Relaxed structures: Si3N4

In Si3N4, a fraction x of the Si atoms was replaced by Ge. Every composition used one cell of 14 atoms with 6 of these sites, and the atoms and the lattice relaxed.

Si2GeN4 (P21/m), relaxed in PBE:
{"group": "P2_1/m", "cell": {"a": 7.792, "b": 2.985, "c": 7.824, "beta": 119.66}, "sites": [["Ge", "2e", 0.2309, 0.75, 0.8271], ["N", "2e", 0.0425, 0.25, 0.3377], ["N", "2e", 0.3034, 0.25, 0.983], ["N", "2e", 0.3325, 0.75, 0.302], ["N", "2e", 0.3375, 0.75, 0.6613], ["Si", "2e", 0.1801, 0.75, 0.4077], ["Si", "2e", 0.4071, 0.25, 0.2377]]}

Si3Ge3N8 (Pm), relaxed in PBE:
{"group": "Pm", "cell": {"a": 7.872, "b": 3.017, "c": 7.901, "beta": 119.72}, "sites": [["Ge", "1a", 0.4088, 0, 0.1783], ["Ge", "1b", 0.1675, 0.5, 0.7631], ["Ge", "1b", 0.5982, 0.5, 0.8278], ["N", "1a", 0.0172, 0, 0.6988], ["N", "1a", 0.2914, 0, 0.3338], ["N", "1a", 0.678, 0, 0.3391], ["N", "1a", 0.6837, 0, 0.983], ["N", "1b", 0.3298, 0.5, 0.6574], ["N", "1b", 0.335, 0.5, 0.0285], ["N", "1b", 0.6971, 0.5, 0.6558], ["N", "1b", 0.9702, 0.5, 0.3034], ["Si", "1a", 0.7647, 0, 0.5885], ["Si", "1a", 0.8315, 0, 0.2378], ["Si", "1b", 0.227, 0.5, 0.4046]]}

SiGe5N8 (Pm), relaxed in PBE:
{"group": "Pm", "cell": {"a": 8.04, "b": 3.081, "c": 8.055, "beta": 119.89}, "sites": [["Ge", "1a", 0.4019, 0, 0.1746], ["Ge", "1a", 0.7653, 0, 0.5934], ["Ge", "1a", 0.8342, 0, 0.2367], ["Ge", "1b", 0.172, 0.5, 0.7625], ["Ge", "1b", 0.5916, 0.5, 0.8271], ["N", "1a", 0.028, 0, 0.6921], ["N", "1a", 0.2992, 0, 0.3405], ["N", "1a", 0.6666, 0, 0.3324], ["N", "1a", 0.667, 0, 0.973], ["N", "1b", 0.3252, 0.5, 0.028], ["N", "1b", 0.3301, 0.5, 0.6567], ["N", "1b", 0.7, 0.5, 0.6717], ["N", "1b", 0.9838, 0.5, 0.3028], ["Si", "1b", 0.2351, 0.5, 0.4086]]}
